Computed properties of Pb3Ni2Se5 (Cmmm)

This crystal was derived from Sr3Fe2O5 (Cmmm) by replacing Fe by Ni, then replacing Sr by Pb, then replacing O by Se.

Structure relaxed by r2SCAN+rVV10 in the program VASP. Relaxed separately: rev-vdW-DF2 (VASP).

Computing times, on virtual CPUs of a shared AMD EPYC server
Method | k-points | One run
r2SCAN+rVV10 (VASP) | 8×7×7 | not given
rev-vdW-DF2 (VASP) | 8×7×7 | not given
HSE06 (VASP) | 5×4×4 | not given
PBEsol+DMFT (w2dynamics) | 8×8×8 | 21 min on 8 CPUs
One run is the wall time to compute the 10-atom cell from scratch, at fixed geometry with those k-points, plus any analysis of its bands, orbitals and charges, which differs between methods. DMFT's k-points and times are for primitive cells, which can have fewer atoms, and one run covers its bands and all the iterations of its loop.

A machine-learned potential finds that this structure, once disturbed, distorts and gains at least 61 meV per atom. The properties listed below are for a state with no moment on Ni. The density of states is a broadened average over interpolated bands, and can be 20% or more from the value at the Fermi level itself.

data_Pb3Ni2Se5
_symmetry_space_group_name_H-M 'Cmmm'
_symmetry_Int_Tables_number 65
_cell_length_a 4.807
_cell_length_b 24.825
_cell_length_c 3.995
_cell_angle_alpha 90
_cell_angle_beta 90
_cell_angle_gamma 90
loop_
_atom_site_label
_atom_site_fract_x
_atom_site_fract_y
_atom_site_fract_z
Se1 0 0.5 0.5
Se2 0 0.0973 0.5
Se3 0 0.3101 0.5
Ni1 0 0.4033 0.5
Pb1 0 0 0
Pb2 0 0.1866 0

Property | r2SCAN+rVV10 | rev-vdW-DF2
Formation energy (eV/atom) | −0.282 | −0.218
Volume per atom (Å³) | 23.84 | 24.04
Density of states at E_F (states/eV per atom) | 0.62 | 0.68

It has no band gap in r2SCAN+rVV10, and the states at the Fermi level are mainly Ni d and Se p. Dynamical mean-field theory (PBEsol+DMFT in w2dynamics; U = 8.9 eV and J = 0.93 eV on Ni d; a static U of 3 eV on Se p) describes the paramagnet at 600 K. Such results depend on U and J, and some true Mott insulators stay metals. The paramagnet is a bad metal, in which d electrons of Ni scatter too strongly to form quasiparticles, so it has no mass enhancement. It has unscreened d moments of up to 1.0 μB.